Crystal record: Hf2RuAu (Fm-3m)

This crystal was derived from Hf2FeCu (Fm-3m) by replacing Fe by Ru, then replacing Cu by Au.

Method
Structure relaxed by r2SCAN in our DFT code. Also run on that structure: all-electron WC+SOC (FLEUR). Relaxed separately: the hybrid HSE06 (our DFT code) and PBEsol (our DFT code).

Computing times, on virtual CPUs of a shared AMD EPYC server
Method | k-points | One run
r2SCAN (our DFT code) | 9×9×9 | 30 s on 1 CPU
r2SCAN (VASP) | 9×9×9 | not given
PBEsol (our DFT code) | 9×9×9 | 23 s on 1 CPU
WC+SOC (FLEUR) | 9×9×9 | not given
TM (VASP) | 9×9×9 | not given
r2SCAN+D3(BJ)+SOC (our DFT code) | 9×9×9 | 54 s on 1 CPU
HSE06 (our DFT code) | 7×7×7 | 33 s on 4 CPUs
RPA@r2SCAN (VASP) | n/a | not given
One run is the wall time to compute the 4-atom cell from scratch, at fixed geometry with those k-points, plus any analysis of its bands, orbitals and charges, which differs between methods. The RPA's time for a cell covers about twenty starts of its program, on the primitive cell and several k-meshes, which count as one run.

A machine-learned potential finds that this structure, once disturbed, distorts and gains at least 21 meV per atom. The Fermi velocity is from interpolated bands, which at times puts it 10 to 20% too low. HSE06 tends to make a metal's bands too wide and its moments too large, so a GGA is often nearer to measurement. The density of states is a broadened average over interpolated bands, and can be 20% or more from the value at the Fermi level itself.

Properties
Property | Method and value
Formation energy (eV/atom) | r2SCAN gives −0.504, HSE06 gives −0.519, PBEsol gives −0.473
Volume per atom (Å³) | r2SCAN gives 18.19, HSE06 gives 18.26, PBEsol gives 17.81
Bulk modulus (GPa) | PBEsol gives 183
Density of states at E_F (states/eV per atom) | r2SCAN gives 0.74, HSE06 gives 0.59, PBEsol gives 0.78, WC+SOC gives 0.81
Shear modulus (GPa) | PBEsol gives 25
Highest phonon at Γ (cm⁻¹) | r2SCAN gives 137, HSE06 gives 140, PBEsol gives 137
Mean Fermi velocity (10⁵ m/s) | r2SCAN gives 4.9, HSE06 gives 5.2, PBEsol gives 4.9, WC+SOC gives 4.6

It has no band gap in r2SCAN, and the states at the Fermi level are mainly Hf d and Ru d. It has none in HSE06 either. The machine-learned potential SevenNet-l3i5 disagrees on the shear modulus, giving 8 GPa.

Stability
At 0 K, r2SCAN finds no imaginary vibration at the zone centre, though HSE06 finds almost no stiffness against one strain. The RPA's numerical error is about 5 meV per atom in a crystal with a clear gap and 15 in one without, or at times three times that, so it doesn't resolve smaller differences. In RPA@r2SCAN (VASP), at the r2SCAN geometry, this crystal's formation energy from the elements is −0.444 eV/atom.

Structure
Cubic, Fm-3m (No. 225), with a = 6.627 Å
Ru 4a (0, 0, 0)
Au 4b (0, 0, 1/2)
Hf 8c (1/4, 1/4, 1/4)